Tetragonal La3FeGe from first principles

This crystal was derived from La3FeSn (P4mm) by replacing Sn by Ge.

How was it computed?
Our DFT code relaxed the cell in r2SCAN, with our DFT code's soft PAW datasets, plane waves to 500 eV, Gaussian smearing of 0.1 eV. A copy was also relaxed with the hybrid HSE06 (our DFT code) and PBEsol (our DFT code).

Computing times, on virtual CPUs of a shared AMD EPYC server
Method | k-points | One run
r2SCAN (our DFT code) | 7×7×7 | 52 s on 1 CPU
r2SCAN (VASP) | 7×7×7 | not given
PBEsol (our DFT code) | 7×7×7 | 27 s on 1 CPU
r2SCAN+rVV10 (our DFT code) | 7×7×7 | 32 s on 1 CPU
HSE06 (our DFT code) | 6×6×6 | 66 s on 4 CPUs
RPA@r2SCAN (VASP) | n/a | not given
One run is the wall time to compute the 5-atom cell from scratch, at fixed geometry with those k-points, plus any analysis of its bands, orbitals and charges, which differs between methods. The RPA's time for a cell covers about twenty starts of its program, on the primitive cell and several k-meshes, which count as one run.

A machine-learned potential finds that this structure, once disturbed, distorts and gains at least 31 meV per atom. Relaxed with r2SCAN (VASP) in place of r2SCAN (our DFT code), this cell has a mean distance to the nearest neighbour of 2.72 Å in place of 2.68 Å, so its geometry is uncertain. The properties listed below are for a state with no moment on Fe. HSE06 tends to make a metal's bands too wide and its moments too large, so a GGA is often nearer to measurement. The density of states is a broadened average over interpolated bands, and can be 20% or more from the value at the Fermi level itself.

Where are the atoms?
The crystal is tetragonal (P4mm). Its primitive cell in fractional coordinates:
a, b, c = 5.174, 5.174, 5.112 Å; α, β, γ = 90°, 90°, 90°
Fe 0 0 0.4511
Ge 0.5 0.5 0.9822
La 0 0 0.0026
La 0.5 0 0.493
La 0 0.5 0.493

What does the calculation predict?
Property | r2SCAN | HSE06 | PBEsol
Formation energy (eV/atom) | −0.218 | −0.015 | −0.275
Volume per atom (Å³) | 27.38 | 27.48 | 26.28
Bulk modulus (GPa) | n/a | 51 | n/a
Density of states at E_F (states/eV per atom) | 0.47 | 0.38 | 0.51

It has no band gap in r2SCAN. It has none in HSE06 either. r2SCAN in the program GPAW has no result, as it didn't converge within the allowed steps. WC in the program GPAW has no result, as it didn't converge within the allowed steps.

What is known of its stability?
At 0 K, PBEsol finds a vibration that is very soft or unstable, though N12 in the program VASP finds no imaginary vibration at the zone centre. The RPA's numerical error is about 5 meV per atom in a crystal with a clear gap and 15 in one without, or at times three times that, so it doesn't resolve smaller differences. Its formation energies count from magnetic elements whose own energies can be 0.1 to 0.2 eV per atom off. In RPA@r2SCAN (VASP), at the r2SCAN geometry, this crystal's formation energy from the elements is 0.029 eV/atom.